Trigonal SnPbHf2O6 from first principles

This crystal was modelled from PbHfO3 (R3c) by replacing 50% of the Pb by Sn in an ordered pattern.

r2SCAN: meta-GGA DFT (our DFT code), gave the structure
HSE06: hybrid DFT (our DFT code), at the r2SCAN geometry
PBEsol: plane-wave DFT (our DFT code), relaxed for itself

Computing times, on virtual CPUs of a shared AMD EPYC server
Method | k-points | One run
r2SCAN (our DFT code) | 6×6×6 | 70 s on 1 CPU
PBEsol (our DFT code) | 6×6×6 | 36 s on 1 CPU
revTPSS (VASP) | 6×6×6 | not given
TASK (VASP) | 6×6×6 | not given
HSE06 (our DFT code) | 3×3×3 | 51 s on 1 CPU
DD-r2SCANH (our DFT code) | 3×3×3 | 70 s on 1 CPU
HSE06+BSE (VASP) | 6×6×6 | not given
One run is the wall time to compute the 10-atom cell from scratch, at fixed geometry with those k-points, plus any analysis of its bands, orbitals and charges, which differs between methods. One run of DD-r2SCANH (our DFT code) leaves out the run for its permittivity. The time of a method with +BSE in its name includes its semilocal bands and screening, but not the run whose gap it borrows.

Spin-orbit coupling is left out of the properties listed below, though the crystal holds Pb. A static permittivity above about 25 can be sensitive to the pseudopotential for Hf. Programs then differ by 10 to 40%, and two that agree can share an error.

Band gap (eV): r2SCAN gives 3.00, HSE06 gives 3.53, PBEsol gives 2.54
Formation energy (eV/atom): r2SCAN gives −2.729, PBEsol gives −2.563
Volume per atom (Å³): r2SCAN gives 14.41, PBEsol gives 14.25
Mean static permittivity: r2SCAN gives 28.9, PBEsol gives 32.6
Bulk modulus (GPa): PBEsol gives 134
Harmonic-mean electron mass (m_e): r2SCAN gives 0.381, PBEsol gives 0.362

In r2SCAN the gap is direct; the valence edge is mainly O p and Sn s; the conduction edge is mainly Pb p and Sn p. Excitons were added by the Bethe-Salpeter equation (HSE06+BSE, in VASP), on PBEsol bands moved rigidly to the gap of HSE06. The equation's k-mesh and limited bands can put its refractive index 5% off, or 10% near the absorption edge. HSE06's gap is often 1 to 3 eV too narrow in a wide-gap crystal, and about 1 eV in a thin film, which puts the excitons too low by as much, and an index up to 15% too high. In HSE06+BSE, the mean refractive index at 589 nm is 2.55.

At 0 K, r2SCAN finds no imaginary vibration at the zone centre, though PBEsol in the program VASP finds a vibration that is very soft or unstable.

The crystal is trigonal (R3m). Its primitive cell in extended XYZ format, in Å:
10
Lattice="2.9309 1.6922 4.8441 -2.9309 1.6922 4.8441 0 -3.3843 4.8441" pbc="T T T"
O -1.39 -0.803 5.359
O 0 1.605 5.359
O 1.39 -0.803 5.359
O 0 -1.814 2.989
O 1.571 0.907 2.989
O -1.571 0.907 2.989
Hf 0 0 11.128
Hf 0 0 3.928
Sn 0 0 14.258
Pb 0 0 7.158